Co2MnGa (P4/mmm)

Co2MnGa was modelled from Co2MnGa (Fm-3m) by rearranging the Mn and Ga atoms into a pattern of space group P4/mmm.

How was it computed?
We optimised the atoms and lattice with plane-wave r2SCAN in VASP, keeping the symmetry. For comparison we relaxed it with PBEsol (VASP) and the machine-learned potential PET-OMat-S.

Computing times, on virtual CPUs of a shared Intel Xeon server
Method | k-points | One run
r2SCAN (VASP) | 6×6×6 | not given
PBEsol (VASP) | 6×6×6 | not given
PET-OMat-S | n/a | under 1 s on 1 CPU
PBEsol+DMFT (w2dynamics) | 6×6×6 | 14 min on 16 CPUs
One run is the wall time to compute the 16-atom cell from scratch, at fixed geometry with those k-points, plus any analysis of its bands, orbitals and charges, which differs between methods. DMFT's k-points and times are for primitive cells, which can have fewer atoms, and one run covers its bands and all the iterations of its loop.

r2SCAN tends to overstate a metal's moments. The formation energy's elemental references include antiferromagnetic fcc Mn. The spins were started parallel, and another order may lie lower.

Where are the atoms?
data_Co2MnGa
_symmetry_space_group_name_H-M 'P4/mmm'
_symmetry_Int_Tables_number 123
_cell_length_a 5.716
_cell_length_b 5.716
_cell_length_c 5.663
_cell_angle_alpha 90
_cell_angle_beta 90
_cell_angle_gamma 90
loop_
_atom_site_label
_atom_site_fract_x
_atom_site_fract_y
_atom_site_fract_z
Mn1 0 0 0
Mn2 0 0.5 0.5
Ga1 0.5 0.5 0
Co1 0.2527 0.2527 0.2509
Mn3 0.5 0.5 0.5
Ga2 0 0.5 0
Ga3 0 0 0.5

What does the calculation predict?
Property | Method and value
Formation energy (eV/atom) | r2SCAN gives −0.219, PBEsol gives −0.211, PET-OMat-S gives −0.213
Spin moment per atom (μB) | r2SCAN gives 1.15, PBEsol gives 1.02
Volume per atom (Å³) | r2SCAN gives 11.57, PBEsol gives 11.22, PET-OMat-S gives 11.69
Bulk modulus (GPa) | PET-OMat-S gives 179

It has no band gap in r2SCAN, and the states at the Fermi level are mainly Co d and Mn d. Dynamical mean-field theory (PBEsol+DMFT in w2dynamics; U = 7.3 eV and J = 0.88 eV on Co d; U = 6 eV and J = 0.76 eV on Mn d) describes the paramagnet at 600 K. Such results depend on U and J. The paramagnet is a bad metal, in which d electrons of Mn scatter too strongly to form quasiparticles, so it has no mass enhancement. It has unscreened d moments of up to 3.4 μB.

What has been measured?
A sample of this composition has been made, with a cell that fits Fm-3m (Sakai et al., 2018).

What is known of its stability?
At 0 K, PET-OMat-S finds no imaginary vibration at the zone centre. In r2SCAN another ordering, of space group Fm-3m, lies 39 meV/atom lower.